Relaxed structures: BaInGa2Ge

Films of BaInGa2Ge with (100) faces were cut to different thicknesses. Each has the bulk's composition, and bare surfaces. Indices refer to the conventional cell of the ordered crystal (C2). On the tetragonal axes of the simpler crystal in which Ga and In aren't told apart, (100) is of the type {100}. The in-plane lattice was held at the bulk's, and all atoms relaxed.

The (100) surface of BaInGa2Ge (C2), 4.8 Å film, relaxed in PBEsol:
10
Lattice="10.4612 0 0 0 4.6938 0 0 0 15.413" pbc="T T F"
In 2.464 0.002 6.106
Ba 5.292 2.326 6.35
Ga 7.845 4.691 6.58
Ge 1.1 2.352 6.713
Ga 9.009 2.348 6.765
Ga 3.779 4.655 8.648
Ge 6.331 4.652 8.7
Ga 2.615 2.312 8.833
Ba 0.061 4.677 9.063
In 7.695 2.307 9.307

The (100) surface of BaInGa2Ge (C2), 7.2 Å film, relaxed in PBEsol:
15
Lattice="10.4612 0 0 0 4.6938 0 0 0 17.826" pbc="T T F"
In 2.549 4.669 6.267
Ga 9.038 2.322 6.48
Ga 7.81 4.669 6.53
Ge 1.137 2.322 6.631
Ba 5.2 2.322 6.603
Ga 2.449 2.322 8.913
In 7.884 2.322 8.913
Ba 0.023 4.669 8.913
Ga 3.765 4.669 8.913
Ge 6.313 4.669 8.913
Ge 1.137 2.322 11.195
Ba 5.2 2.322 11.223
Ga 9.038 2.322 11.346
Ga 7.81 4.669 11.296
In 2.549 4.669 11.559

The (100) surface of BaInGa2Ge (C2), 9.7 Å film, relaxed in PBEsol:
20
Lattice="10.4612 0 0 0 4.6938 0 0 0 20.239" pbc="T T F"
In 2.519 4.663 6.161
Ba 5.238 2.316 6.577
Ga 9.031 2.316 6.597
Ga 7.801 4.663 6.569
Ge 1.097 2.316 6.727
Ga 3.815 4.663 8.733
Ga 2.528 2.316 8.864
Ge 6.348 4.663 8.871
In 7.849 2.316 9.032
Ba 10.426 4.663 8.974
In 2.618 4.663 11.207
Ba 5.195 2.316 11.265
Ge 1.118 2.316 11.368
Ga 7.758 4.663 11.375
Ga 9.045 2.316 11.506
Ge 6.328 4.663 13.512
Ga 3.801 4.663 13.642
Ga 2.57 2.316 13.67
Ba 0.007 4.663 13.662
In 7.75 2.316 14.078
